Au2SnGeTe4 (Fmm2)

Au2SnGeTe4 was modelled from Ag2SnGeTe4 (Fmm2) by replacing Ag by Au.

Method
We optimised the atoms and lattice with plane-wave r2SCAN in our DFT code, keeping the symmetry. For comparison we relaxed it with the hybrid HSE06 (our DFT code), PBEsol (our DFT code) and the machine-learned potential PET-OMat-S.

Computing times, on virtual CPUs of a shared AMD EPYC server
Method | k-points | One run
r2SCAN (our DFT code) | 6×6×6 | 2.1 min on 1 CPU
PBEsol (our DFT code) | 6×6×6 | 81 s on 1 CPU
SCAN+rVV10 (VASP) | 6×6×6 | not given
r2SCAN+D3(BJ) (VASP) | 6×6×6 | not given
HSE06 (our DFT code) | 6×6×6 | 2 min on 8 CPUs
PET-OMat-S | n/a | under 1 s on 1 CPU
One run is the wall time to compute the 8-atom cell from scratch, at fixed geometry with those k-points, plus any analysis of its bands, orbitals and charges, which differs between methods.

HSE06 tends to make a metal's bands too wide and its moments too large, so a GGA is often nearer to measurement. The density of states is a broadened average over interpolated bands, and can be 20% or more from the value at the Fermi level itself.

Structure
data_Au2SnGeTe4
_symmetry_space_group_name_H-M 'Fmm2'
_symmetry_Int_Tables_number 42
_cell_length_a 8.777
_cell_length_b 10.113
_cell_length_c 11.572
_cell_angle_alpha 90
_cell_angle_beta 90
_cell_angle_gamma 90
loop_
_atom_site_label
_atom_site_fract_x
_atom_site_fract_y
_atom_site_fract_z
Ge1 0 0 0.7581
Au1 0.25 0.25 0.0031
Sn1 0 0 0.2238
Te1 0 0.2797 0.1423
Te2 0.2574 0 0.3972

Properties
Method | Formation energy (eV/atom) | Volume per atom (Å³) | Density of states at E_F (states/eV per atom) | Highest phonon at Γ (cm⁻¹)
r2SCAN | −0.010 | 32.10 | 0.13 | 216
HSE06 | −0.052 | 32.18 | 0.05 | n/a
PBEsol | 0.029 | 31.18 | 0.23 | 213
PET-OMat-S | −0.065 | 33.15 | n/a | 198

It has no band gap in r2SCAN. It has none in HSE06 either.

Stability
At 0 K, r2SCAN finds a vibration that is very soft or unstable.